Relaxed structures: P

A uniaxial stress strained a sheet of pure P along a shortest lattice vector. Positive strain is tensile. The atoms and the rest of the lattice relaxed, so that the only stress is the imposed one.

A sheet of P, -0.8% uniaxial strain along a shortest lattice vector, relaxed in PBEsol (GPAW):
4
Lattice="3.2628 0 0 0 4.4628 0 0 0 15.1695" pbc="T T F"
P 0 2.601 6.525
P 1.631 4.094 6.525
P 1.631 0.369 8.644
P 0 1.862 8.644

A sheet of P, +0.8% uniaxial strain along a shortest lattice vector, relaxed in PBEsol (GPAW):
4
Lattice="3.3154 0 0 0 4.3925 0 0 0 15.1695" pbc="T T F"
P 0 2.552 6.523
P 1.658 4.036 6.523
P 1.658 0.356 8.647
P 0 1.84 8.647

A sheet of P, +1.6% uniaxial strain along a shortest lattice vector, relaxed in PBEsol (GPAW):
4
Lattice="3.3418 0 0 0 4.3537 0 0 0 15.1695" pbc="T T F"
P 0 2.525 6.521
P 1.671 4.005 6.521
P 1.671 0.348 8.648
P 0 1.828 8.648

A sheet of P, +1.6% uniaxial strain along a shortest lattice vector, other dimensions held, relaxed in PBEsol (GPAW):
4
Lattice="3.3418 0 0 0 4.4288 0 0 0 15.1695" pbc="T T F"
P 0 2.581 6.526
P 1.671 4.062 6.526
P 1.671 0.367 8.644
P 0 1.848 8.644
